Cs2MgPbP2 (P-4m2)

This crystal was derived from Cs2MgCdP2 (P-4m2) by replacing Cd by Pb.

Method
VASP relaxed the cell in r2SCAN, with PBE PAW potentials (Mg, P, Cs_sv, Pb_d), a 450 eV cutoff, Gaussian smearing of 0.1 eV. A copy was also relaxed with PBEsol (VASP) and the machine-learned potential PET-OMat-S.

Computing times, on virtual CPUs of a shared Intel Xeon server
Method | k-points | One run
r2SCAN (VASP) | 9×9×5 | not given
r2SCAN (GPAW) | 9×9×5 | 3.1 min on 6 CPUs
PBEsol (VASP) | 9×9×5 | not given
rSCAN (GPAW) | 9×9×5 | 4 min on 6 CPUs
HLE17 (VASP) | 9×9×5 | not given
N12-SX (VASP) | 5×5×3 | not given
HSE06 (VASP) | 5×5×3 | not given
PET-OMat-S | n/a | under 1 s on 1 CPU
One run is the wall time to compute the 6-atom cell from scratch, at fixed geometry with those k-points, plus any analysis of its bands, orbitals and charges, which differs between methods.

The formation energy's elemental references include orthorhombic P. The density of states is a broadened average over interpolated bands, and can be 20% or more from the value at the Fermi level itself.

Properties
Property | r2SCAN | PBEsol | PET-OMat-S
Formation energy (eV/atom) | −0.422 | −0.337 | −0.336
Volume per atom (Å³) | 32.82 | 31.53 | 33.83
Bulk modulus (GPa) | n/a | n/a | 17
Density of states at E_F (states/eV per atom) | 0.19 | 0.21 | n/a

It has no band gap in r2SCAN, and the states at the Fermi level are mainly P p and Pb p.

Stability
At 0 K, PET-OMat-S finds it unstable, with imaginary vibration in a supercell of 48 atoms (down to 41i cm⁻¹).

Structure
The crystal is tetragonal, P-4m2 (No. 115), with a = 4.956 Å, c = 8.017 Å. Its sites are Mg 1a (0, 0, 0); P 2g (1/2, 0, 0.166); Pb 1b (1/2, 1/2, 0); Cs 2g (0, 1/2, 0.359).